Co7Fe3 (P3m1)

Co7Fe3 was derived from Co7Pd3 (P3m1; itself made from Co by substitution) by replacing Pd by Fe.

Method
PBE: plane-wave DFT (VASP), gave the structure
PET-OMat-S: machine-learned potential, relaxed for itself

Computing times, on virtual CPUs of a shared server
Method | k-points | One run
PBE (VASP) | 14×14×2 | 2.6 min on 12 CPUs
PET-OMat-S | n/a | under 1 s on 1 CPU
One run is the wall time to compute the 10-atom cell from scratch, at fixed geometry with those k-points, plus any analysis of its bands, orbitals and charges, which differs between methods.

The density of states is a broadened average over interpolated bands, and can be 20% or more from the value at the Fermi level itself. The spins were started parallel, and another order may lie lower.

Properties
Formation energy (eV/atom): PBE gives 0.060, PET-OMat-S gives 0.047
Spin moment per atom (μB): PBE gives 1.84
Volume per atom (Å³): PBE gives 11.11, PET-OMat-S gives 10.78
Bulk modulus (GPa): PET-OMat-S gives 99
Density of states at E_F (states/eV per atom): PBE gives 1.10

It has no band gap in PBE, and the states at the Fermi level are mainly Co d and Fe d.

Experiment
A sample of this composition has been made, with a cell that fits Im-3m (Patelli et al., 2022).

Stability
At 0 K, PET-OMat-S finds no imaginary vibration at the zone centre. In PBE it is unstable against its elements.

Structure
The crystal is trigonal (P3m1). Its primitive cell in fractional coordinates:
a, b, c = 2.492, 2.492, 20.661 Å; α, β, γ = 90°, 90°, 120°
Co 0.6667 0.3333 0.1546
Co 0.3333 0.6667 0.2514
Co 0.6667 0.3333 0.3494
Co 0.3333 0.6667 0.4461
Co 0.3333 0.6667 0.6505
Co 0.6667 0.3333 0.747
Co 0.6667 0.3333 0.951
Fe 0.3333 0.6667 0.0525
Fe 0.6667 0.3333 0.5481
Fe 0.3333 0.6667 0.8495